C8O4Se2 (Pca21)

C8O4Se2 was built from C8O4S2 (Pca21) by replacing S by Se.

Method
Our DFT code relaxed the cell in r2SCAN+D3(BJ), with our DFT code's soft PAW datasets, plane waves to 500 eV, Gaussian smearing of 0.02 eV. That geometry also served for the hybrid HSE06+D3(BJ) (our DFT code).

Computing times, on virtual CPUs of a shared AMD EPYC server
Method | k-points | One run
r2SCAN+D3(BJ) (our DFT code) | 2×4×2 | 2 min on 2 CPUs
r2SCAN+D3(BJ) (VASP) | 2×4×2 | not given
mBJ (VASP) | 2×4×2 | not given
TASK (VASP) | 2×4×2 | not given
revPBE0+SOC (our DFT code) | 1×2×1 | 98 s on 8 CPUs
HSE06+D3(BJ) (our DFT code) | 2×3×2 | 2 min on 6 CPUs
One run is the wall time to compute the 56-atom cell from scratch, at fixed geometry with those k-points, plus any analysis of its bands, orbitals and charges, which differs between methods. Semilocal runs correct the energies, forces and stresses of HSE06+D3(BJ) (our DFT code) for a coarse k-mesh, and a single run's time leaves them out.

The formation energy's elemental references include diamond-cubic C. The HSE06+D3(BJ) k-mesh is coarse, which can put its gap about 0.05 eV off.

Structure
Orthorhombic, Pca21 (No. 29), with a = 14.299 Å, b = 6.144 Å, c = 9.564 Å
C 4a (0.9409, 0.243, 0.399), 4a (0.0746, 0.378, 0.404), 4a (0.3381, 0.237, 0.228), 4a (0.2959, 0.035, 0.155), 4a (0.2436, 0.276, 0.287), 4a (0.4839, 0.554, 0.470), 4a (0.2052, 0.096, 0.224), 4a (0.0361, 0.197, 0.342)
O 4a (0.8649, 0.160, 0.395), 4a (0.8238, 0.104, 0.078), 4a (0.4135, 0.323, 0.234), 4a (0.0435, 0.412, 0.045)
Se 4a (0.5856, 0.024, 0.231), 4a (0.1961, 0.493, 0.404)

Properties
Method | Band gap (eV) | Formation energy (eV/atom) | Volume per atom (Å³)
r2SCAN+D3(BJ) | 1.61 | −0.046 | 15.00
HSE06+D3(BJ) | 2.26 | n/a | n/a

In r2SCAN+D3(BJ) the gap is nearly direct; the valence edge is mainly Se p; the conduction edge is mainly C p. revPBE0 typically makes a semiconductor's gap 0.6 eV too wide. The hybrid revPBE0+SOC in our DFT code disagrees on the band gap, giving 3.03 eV. The machine-learned potential MACE-MPA-0+D3(BJ) has no result, as it relaxes the parent to another structure.

Stability
At 0 K, rVV10 in our DFT code finds no imaginary vibration at the zone centre.